Relaxed structures from a DFT study of Pd on Al's site in AlN (P63mc)

They can include metastable forms and reference structures, such as a clean host or a free molecule. Learned potentials proposed many of the starting structures, and made any amorphous part.

A periodic cell (Al31N32Pd, charge -3), relaxed in HSE06:
64
Lattice="7.7677 2.6908 -4.9791 -1.5535 8.0724 -4.9791 7.7677 2.6908 4.9791" pbc="T T T"
N 7.783 9.838 -8.031
N 4.648 9.852 -8.036
Al 3.091 8.977 -7.432
Al 6.211 8.966 -7.443
N 7.747 6.537 -5.711
N 4.635 6.291 -5.551
N 6.192 8.996 -5.554
N 3.124 8.972 -5.54
N 9.366 8.958 -5.542
N 10.905 11.625 -5.543
Al 4.688 4.478 -4.978
Al 9.279 7.121 -4.966
Al -0.011 7.214 -4.97
Al 3.085 7.186 -4.963
Al 6.228 7.154 -4.976
Al 7.787 9.828 -4.975
Al 4.65 9.866 -4.954
Al 10.881 9.861 -4.955
Al 12.447 12.612 -4.97
Pd 7.824 4.526 -4.605
N 1.571 4.483 -3.087
N 4.642 4.486 -3.062
N 3.103 7.175 -3.06
N 6.2 7.191 -3.06
N 9.329 7.195 -3.054
N 12.397 7.204 -3.085
N 7.761 9.836 -3.095
N 4.669 9.852 -3.079
N 10.86 9.874 -3.053
N 13.938 9.878 -3.092
N 10.907 4.482 -3.05
Al 3.096 3.583 -2.478
Al 6.196 3.575 -2.461
Al 9.34 3.575 -2.468
Al 1.559 6.25 -2.454
Al 4.663 6.275 -2.486
Al 7.767 6.282 -2.482
Al 10.875 6.28 -2.464
Al 3.132 8.974 -2.455
Al 6.213 8.979 -2.475
Al 9.306 8.979 -2.454
Al 12.417 8.975 -2.467
N 7.764 4.469 -2.431
N 1.773 0.765 -0.731
N 13.769 6.172 -0.711
N 3.098 3.587 -0.583
N 4.661 6.276 -0.588
N 10.845 6.28 -0.577
N 9.328 8.949 -0.563
N 6.21 8.978 -0.581
N 9.417 3.531 -0.536
N 6.125 3.552 -0.535
N 7.753 6.367 -0.544
Al 7.772 4.479 -0.22
Al 3.058 1.785 0.011
Al 4.631 4.482 0.017
Al 10.915 4.483 0.004
Al 6.201 7.199 0.011
Al 9.317 7.179 0.016
N 7.765 4.485 1.789
N 10.897 4.504 1.884
Al 6.225 3.606 2.472
Al 9.308 3.595 2.455
Al 7.756 6.262 2.458

A periodic cell (Al31N32Pd, charge +3), relaxed in DD-RSH-CAM:
64
Lattice="7.7677 2.6908 -4.9791 -1.5535 8.0724 -4.9791 7.7677 2.6908 4.9791" pbc="T T T"
N 4.658 9.856 -8.036
N 7.766 9.858 -8.043
Al 6.215 8.96 -7.449
N 4.651 6.285 -5.558
N 7.776 6.317 -5.574
N 3.097 8.966 -5.56
N 6.215 8.96 -5.559
N 9.314 8.967 -5.563
N 10.873 11.665 -5.562
Pd 7.76 4.488 -5.046
Al 3.091 7.183 -4.956
Al 4.661 9.862 -4.98
Al 7.763 9.854 -4.974
Al 10.879 9.862 -4.958
Al 4.579 4.541 -4.928
Al 6.126 7.216 -4.925
Al 9.412 7.225 -4.919
Al 12.431 12.453 -4.921
N 1.552 4.484 -3.079
N 4.649 4.488 -3.065
N 7.763 4.486 -3.101
N 10.879 4.489 -3.064
N 3.106 7.177 -3.063
N 6.204 7.183 -3.061
N 9.328 7.181 -3.055
N 12.43 7.176 -3.076
N 4.66 9.866 -3.079
N 7.766 9.868 -3.072
N 10.874 9.868 -3.068
N 13.98 9.866 -3.073
Al 6.136 3.545 -2.466
Al 9.394 3.544 -2.465
Al 3.095 3.583 -2.481
Al 1.565 6.272 -2.481
Al 4.649 6.283 -2.462
Al 10.886 6.282 -2.471
Al 7.764 6.365 -2.465
Al 3.118 8.964 -2.48
Al 6.213 8.983 -2.48
Al 9.327 8.986 -2.479
Al 12.423 8.971 -2.487
Al 10.86 11.647 -2.478
N 1.573 0.885 -0.597
N 3.109 3.591 -0.581
N 6.221 3.591 -0.59
N 9.323 3.586 -0.588
N 4.658 6.28 -0.576
N 7.769 6.27 -0.589
N 10.882 6.28 -0.581
N 13.952 6.252 -0.597
N 6.212 8.963 -0.58
N 9.317 8.978 -0.582
Al 4.661 4.5 -0.001
Al 7.773 4.48 -0.011
Al 10.883 4.493 0.004
Al 6.2 7.164 0.001
Al 9.326 7.177 -0.001
Al 3.188 1.849 0.051
Al 7.759 9.768 0.052
N 7.764 4.487 1.922
N 10.87 4.485 1.906
Al 6.201 3.579 2.388
Al 9.328 3.582 2.388
Al 7.767 6.293 2.389

A periodic cell (Al31N32Pd, charge +2, net moment 1 μB), relaxed in DD-RSH-CAM:
64
Lattice="7.7677 2.6908 -4.9791 -1.5535 8.0724 -4.9791 7.7677 2.6908 4.9791" pbc="T T T"
N 4.662 9.87 -8.044
N 7.768 9.856 -8.042
Al 3.106 8.963 -7.46
Al 6.212 8.966 -7.452
N 4.644 6.287 -5.56
N 7.725 6.354 -5.574
N 3.127 8.972 -5.563
N 6.215 8.966 -5.559
N 9.315 8.959 -5.564
N 10.879 11.669 -5.564
Pd 7.785 4.471 -5.079
Al 3.092 7.184 -4.968
Al 4.671 9.869 -4.976
Al 7.765 9.856 -4.98
Al 10.868 9.869 -4.965
Al 4.589 4.535 -4.931
Al 6.135 7.21 -4.932
Al 9.37 7.198 -4.937
Al 12.431 12.502 -4.937
N 1.546 4.48 -3.074
N 4.646 4.494 -3.055
N 7.762 4.487 -3.1
N 10.884 4.489 -3.062
N 3.1 7.179 -3.072
N 6.199 7.182 -3.056
N 9.318 7.172 -3.065
N 12.418 7.183 -3.078
N 4.66 9.874 -3.074
N 7.767 9.856 -3.082
N 10.867 9.87 -3.073
N 13.97 9.87 -3.078
Al 3.095 3.583 -2.479
Al 6.161 3.568 -2.472
Al 9.369 3.559 -2.48
Al 1.562 6.271 -2.482
Al 4.643 6.288 -2.465
Al 7.758 6.333 -2.472
Al 10.875 6.281 -2.472
Al 3.117 8.964 -2.482
Al 6.212 8.981 -2.48
Al 9.325 8.972 -2.481
Al 12.415 8.976 -2.484
N 1.712 0.808 -0.616
N 3.104 3.584 -0.578
N 6.217 3.596 -0.582
N 9.32 3.588 -0.588
N 4.648 6.286 -0.576
N 7.761 6.27 -0.582
N 10.876 6.279 -0.58
N 13.888 6.277 -0.594
N 6.215 8.974 -0.579
N 9.328 8.951 -0.584
Al 3.188 1.821 0.042
Al 4.657 4.502 0.002
Al 7.772 4.481 0.008
Al 10.882 4.491 -0.001
Al 6.197 7.17 0.001
Al 9.323 7.165 0.003
Al 7.784 9.784 0.041
N 10.883 4.49 1.896
N 7.774 4.48 1.967
Al 6.184 3.586 2.43
Al 9.362 3.564 2.429
Al 7.754 6.304 2.429

A periodic cell (Al31N32Pd, charge +1, net moment 2 μB), relaxed in DD-RSH-CAM:
64
Lattice="7.7677 2.6908 -4.9791 -1.5535 8.0724 -4.9791 7.7677 2.6908 4.9791" pbc="T T T"
N 4.658 9.861 -8.045
N 7.768 9.856 -8.041
Al 3.105 8.963 -7.457
Al 6.211 8.967 -7.453
N 4.657 6.28 -5.559
N 7.764 6.456 -5.586
N 3.124 8.972 -5.561
N 6.211 8.985 -5.561
N 9.332 8.98 -5.563
N 10.87 11.645 -5.563
Pd 7.767 4.484 -5.05
Al 4.604 4.504 -4.951
Al 3.099 7.18 -4.974
Al 6.168 7.214 -4.95
Al 9.361 7.21 -4.951
Al 4.667 9.87 -4.978
Al 7.771 9.859 -4.979
Al 10.873 9.867 -4.965
Al 12.417 12.504 -4.95
N 1.553 4.485 -3.083
N 4.648 4.489 -3.063
N 7.767 4.485 -3.071
N 10.883 4.488 -3.062
N 3.104 7.176 -3.078
N 6.204 7.183 -3.063
N 9.324 7.179 -3.066
N 12.419 7.18 -3.083
N 4.659 9.866 -3.082
N 7.768 9.86 -3.081
N 10.873 9.867 -3.068
N 13.973 9.871 -3.082
Al -0.005 3.626 -2.512
Al 3.097 3.583 -2.481
Al 6.174 3.568 -2.483
Al 9.36 3.565 -2.479
Al 1.564 6.274 -2.48
Al 4.65 6.284 -2.476
Al 7.764 6.323 -2.483
Al 10.874 6.281 -2.474
Al 3.115 8.961 -2.48
Al 6.211 8.98 -2.481
Al 9.325 8.973 -2.478
Al 12.425 8.97 -2.483
N 1.704 0.809 -0.605
N 3.109 3.587 -0.581
N 6.217 3.595 -0.586
N 9.316 3.59 -0.582
N 13.826 6.191 -0.608
N 4.654 6.281 -0.583
N 7.762 6.271 -0.585
N 10.859 6.273 -0.582
N 6.215 8.966 -0.58
N 9.327 8.952 -0.582
Al 3.159 1.811 0.03
Al 4.659 4.496 0
Al 7.767 4.484 0.018
Al 10.882 4.485 0
Al 6.202 7.17 0
Al 9.321 7.167 0
Al 7.778 9.811 0.031
N 10.88 4.487 1.898
N 7.766 4.485 1.98
Al 6.178 3.572 2.467
Al 9.354 3.568 2.466

A periodic cell (Al31N32Pd, net moment 3 μB), relaxed in DD-RSH-CAM:
64
Lattice="7.7677 2.6908 -4.9791 -1.5535 8.0724 -4.9791 7.7677 2.6908 4.9791" pbc="T T T"
N 4.658 9.871 -8.05
N 7.772 9.863 -8.046
Al 3.106 8.97 -7.459
Al 6.212 8.974 -7.459
N 4.658 6.279 -5.559
N 7.761 6.449 -5.627
N 3.128 8.969 -5.563
N 6.208 8.989 -5.566
N 9.336 8.978 -5.563
N 10.875 11.642 -5.564
Al 4.625 4.488 -4.967
Pd 7.766 4.484 -4.984
Al 0.015 7.148 -4.966
Al 3.102 7.178 -4.975
Al 6.193 7.204 -4.967
Al 9.333 7.195 -4.967
Al 4.664 9.868 -4.971
Al 7.774 9.854 -4.974
Al 10.874 9.866 -4.968
Al 12.417 12.536 -4.966
N 1.56 4.488 -3.084
N 4.657 4.485 -3.069
N 10.879 4.481 -3.068
N 3.107 7.175 -3.078
N 6.212 7.178 -3.068
N 9.315 7.175 -3.071
N 12.41 7.186 -3.084
N 4.661 9.858 -3.083
N 7.765 9.852 -3.084
N 10.868 9.869 -3.068
N 13.963 9.876 -3.083
N 7.769 4.483 -2.892
Al 3.102 3.586 -2.483
Al 6.197 3.581 -2.454
Al 1.561 6.273 -2.48
Al 4.659 6.279 -2.484
Al 7.764 6.296 -2.453
Al 10.869 6.277 -2.481
Al 3.115 8.964 -2.481
Al 6.212 8.973 -2.483
Al 9.319 8.969 -2.479
Al 12.422 8.972 -2.481
Al 9.341 3.576 -2.45
N 1.701 0.811 -0.647
N 3.103 3.585 -0.582
N 6.194 3.586 -0.558
N 9.34 3.576 -0.555
N 13.831 6.198 -0.648
N 4.656 6.28 -0.587
N 7.758 6.296 -0.557
N 10.854 6.273 -0.587
N 6.214 8.973 -0.582
N 9.332 8.95 -0.583
Al 3.138 1.794 0.013
Al 4.648 4.492 0.007
Al 7.768 4.484 -0.018
Al 10.888 4.485 0.005
Al 6.201 7.181 0.007
Al 9.321 7.17 0.008
N 7.764 4.486 1.906
N 10.885 4.492 1.895
Al 6.193 3.582 2.458
Al 9.337 3.578 2.458
Al 7.762 6.298 2.459

A periodic cell (Al31N32Pd, charge -1, net moment 2 μB), relaxed in DD-RSH-CAM:
64
Lattice="7.7677 2.6908 -4.9791 -1.5535 8.0724 -4.9791 7.7677 2.6908 4.9791" pbc="T T T"
N 4.657 9.875 -8.054
N 7.773 9.857 -8.042
Al 3.109 8.976 -7.453
Al 6.208 8.976 -7.457
N 4.647 6.285 -5.559
N 7.732 6.498 -5.63
N 3.158 8.974 -5.56
N 6.201 9.004 -5.565
N 9.345 8.981 -5.562
N 10.877 11.635 -5.563
Pd 7.801 4.475 -5.011
Al 0.033 7.148 -4.97
Al 3.095 7.18 -4.981
Al 6.193 7.203 -4.97
Al 9.307 7.186 -4.975
Al 7.775 9.85 -4.979
Al 4.67 9.88 -4.967
Al 10.875 9.867 -4.965
Al 12.415 12.564 -4.975
N 1.557 4.485 -3.079
N 4.647 4.488 -3.065
N 10.884 4.482 -3.065
N 3.102 7.177 -3.08
N 6.202 7.183 -3.064
N 9.311 7.173 -3.075
N 12.402 7.194 -3.09
N 7.764 9.842 -3.094
N 4.661 9.863 -3.079
N 10.863 9.872 -3.065
N 13.951 9.878 -3.09
N 7.768 4.485 -2.868
Al -0.017 3.614 -2.493
Al 3.099 3.584 -2.482
Al 6.207 3.595 -2.467
Al 9.327 3.583 -2.459
Al 1.559 6.271 -2.476
Al 4.655 6.28 -2.487
Al 7.757 6.282 -2.465
Al 10.865 6.278 -2.48
Al 3.115 8.967 -2.477
Al 6.211 8.976 -2.481
Al 9.314 8.963 -2.473
Al 12.417 8.975 -2.477
N 1.817 0.738 -0.674
N 13.789 6.202 -0.65
N 3.096 3.58 -0.582
N 6.188 3.592 -0.557
N 9.343 3.574 -0.552
N 4.653 6.281 -0.59
N 7.751 6.299 -0.555
N 10.844 6.27 -0.587
N 9.342 8.919 -0.58
N 6.215 8.978 -0.582
Al 3.145 1.774 0.007
Al 4.642 4.491 0.004
Al 7.767 4.485 -0.017
Al 10.892 4.484 0
Al 6.197 7.186 0.004
Al 9.317 7.157 0.013
Al 12.399 7.178 0.008
N 7.769 4.484 1.917
N 10.894 4.497 1.886
Al 6.185 3.588 2.485
Al 9.357 3.565 2.48

A periodic cell (Al31N32Pd, charge -2, net moment 1 μB), relaxed in DD-RSH-CAM:
64
Lattice="7.7677 2.6908 -4.9791 -1.5535 8.0724 -4.9791 7.7677 2.6908 4.9791" pbc="T T T"
N 4.657 9.877 -8.049
N 7.778 9.852 -8.037
Al 6.21 8.975 -7.451
Al 3.107 8.976 -7.444
N 7.751 6.521 -5.686
N 4.647 6.286 -5.559
N 3.149 8.968 -5.551
N 6.203 9 -5.558
N 9.352 8.976 -5.554
N 10.884 11.631 -5.553
Al 0.022 7.184 -4.978
Al 3.099 7.179 -4.973
Al 6.221 7.176 -4.978
Al 9.298 7.17 -4.985
Al 7.782 9.843 -4.959
Al 4.664 9.866 -4.951
Al 10.877 9.865 -4.962
Al 12.423 12.581 -4.983
Pd 7.659 4.553 -4.774
N 1.573 4.489 -3.077
N 4.65 4.483 -3.06
N 10.891 4.48 -3.057
N 3.11 7.173 -3.07
N 6.209 7.184 -3.06
N 9.308 7.171 -3.071
N 12.397 7.199 -3.083
N 4.666 9.847 -3.075
N 7.766 9.838 -3.08
N 10.861 9.873 -3.062
N 13.945 9.881 -3.085
N 7.787 4.469 -2.565
Al 3.102 3.582 -2.474
Al 1.561 6.266 -2.469
Al 4.666 6.274 -2.486
Al 10.867 6.277 -2.474
Al 3.121 8.967 -2.468
Al 6.216 8.975 -2.473
Al 9.313 8.964 -2.466
Al 12.417 8.975 -2.473
Al 6.197 3.587 -2.428
Al 9.355 3.566 -2.423
Al 7.757 6.29 -2.429
N 1.788 0.762 -0.682
N 13.768 6.176 -0.699
N 3.097 3.583 -0.577
N 4.658 6.279 -0.587
N 10.843 6.271 -0.581
N 9.343 8.932 -0.573
N 6.213 8.979 -0.577
N 9.39 3.547 -0.523
N 6.15 3.564 -0.527
N 7.756 6.343 -0.529
Al 7.772 4.481 -0.125
Al 3.111 1.77 0.002
Al 4.634 4.486 0.019
Al 10.901 4.483 0.021
Al 6.199 7.196 0.018
Al 9.324 7.171 0.026
Al 12.43 7.169 0.002
N 7.769 4.483 1.842
N 10.899 4.499 1.899
Al 6.213 3.596 2.471
Al 9.323 3.586 2.496
Al 7.76 6.275 2.466

A periodic cell (Al31N32Pd, charge -3), relaxed in DD-RSH-CAM:
64
Lattice="7.7677 2.6908 -4.9791 -1.5535 8.0724 -4.9791 7.7677 2.6908 4.9791" pbc="T T T"
N 7.781 9.844 -8.036
N 4.65 9.857 -8.04
Al 3.094 8.976 -7.436
Al 6.211 8.969 -7.444
N 7.748 6.558 -5.711
N 4.64 6.288 -5.552
N 6.192 9.004 -5.557
N 3.133 8.968 -5.544
N 9.365 8.967 -5.546
N 10.898 11.622 -5.547
Al 9.281 7.133 -4.972
Al -0.003 7.207 -4.976
Al 3.09 7.183 -4.966
Al 6.228 7.164 -4.981
Al 7.787 9.832 -4.973
Al 4.651 9.868 -4.952
Al 10.881 9.861 -4.956
Al 12.44 12.606 -4.975
Pd 7.828 4.529 -4.601
N 1.572 4.485 -3.087
N 4.646 4.486 -3.063
N 10.901 4.481 -3.055
N 3.103 7.175 -3.063
N 6.202 7.188 -3.063
N 9.325 7.19 -3.058
N 12.395 7.203 -3.085
N 4.668 9.85 -3.078
N 7.762 9.834 -3.094
N 10.862 9.873 -3.054
N 13.938 9.881 -3.092
Al 3.098 3.584 -2.479
Al 6.198 3.577 -2.453
Al 9.335 3.577 -2.459
Al 1.557 6.254 -2.458
Al 4.663 6.275 -2.487
Al 7.766 6.279 -2.472
Al 10.872 6.278 -2.465
Al 3.127 8.974 -2.458
Al 6.213 8.977 -2.477
Al 9.308 8.975 -2.457
Al 12.419 8.974 -2.468
N 7.763 4.47 -2.418
N 1.792 0.754 -0.732
N 13.752 6.161 -0.712
N 3.096 3.586 -0.584
N 4.661 6.276 -0.589
N 10.838 6.276 -0.579
N 9.336 8.943 -0.567
N 6.21 8.979 -0.582
N 9.414 3.533 -0.531
N 6.123 3.554 -0.529
N 7.751 6.368 -0.538
Al 7.77 4.481 -0.21
Al 3.068 1.78 0.004
Al 4.629 4.482 0.019
Al 10.912 4.481 0.006
Al 6.2 7.2 0.013
Al 9.316 7.177 0.019
Al 12.448 7.164 -0.002
N 7.765 4.485 1.801
N 10.9 4.504 1.885
Al 6.221 3.603 2.477
Al 9.312 3.592 2.46
Al 7.756 6.267 2.463

A periodic cell (Al31N32Pd, charge -2, atomic moments summing to 0.8 μB), relaxed in r2SCAN:
64
Lattice="7.7677 2.6908 -4.9791 -1.5535 8.0724 -4.9791 7.7677 2.6908 4.9791" pbc="T T T"
N 4.653 9.866 -8.046
N 7.779 9.862 -8.044
Al 6.212 8.979 -7.458
Al 3.101 8.975 -7.444
N 7.761 6.482 -5.7
N 4.647 6.287 -5.552
N 6.204 8.989 -5.565
N 9.346 8.954 -5.552
N 3.126 8.968 -5.548
N 10.89 11.623 -5.549
Al 9.299 7.134 -4.969
Al 0.006 7.194 -4.981
Al 3.099 7.184 -4.969
Al 6.224 7.17 -4.985
Al 7.784 9.835 -4.967
Al 4.655 9.861 -4.95
Al 10.872 9.855 -4.963
Al 12.425 12.586 -4.979
Pd 7.887 4.567 -4.699
N 1.572 4.491 -3.085
N 4.652 4.485 -3.067
N 3.113 7.169 -3.07
N 6.215 7.174 -3.072
N 9.323 7.187 -3.058
N 12.403 7.198 -3.076
N 4.671 9.843 -3.074
N 7.768 9.839 -3.086
N 10.868 9.871 -3.062
N 13.948 9.885 -3.085
N 10.904 4.482 -3.048
Al 3.101 3.587 -2.477
N 7.758 4.467 -2.542
Al 1.561 6.263 -2.468
Al 4.669 6.271 -2.482
Al 10.875 6.281 -2.463
Al 3.13 8.964 -2.46
Al 6.218 8.97 -2.481
Al 9.319 8.974 -2.468
Al 12.422 8.974 -2.469
Al 6.183 3.571 -2.434
Al 9.353 3.58 -2.433
Al 7.774 6.293 -2.442
N 1.743 0.799 -0.711
N 13.774 6.172 -0.685
N 3.105 3.586 -0.581
N 4.661 6.279 -0.586
N 10.839 6.279 -0.577
N 6.214 8.977 -0.583
N 9.335 8.961 -0.576
N 9.387 3.543 -0.528
N 6.143 3.558 -0.53
N 7.751 6.347 -0.535
Al 7.765 4.478 -0.138
Al 3.087 1.79 0.015
Al 4.634 4.487 0.025
Al 10.907 4.485 0.012
Al 6.195 7.197 0.016
Al 9.318 7.185 0.019
Al 12.431 7.162 -0.002
N 7.763 4.483 1.825
N 10.898 4.502 1.892
Al 9.317 3.594 2.448
Al 7.763 6.27 2.442
Al 6.218 3.593 2.487
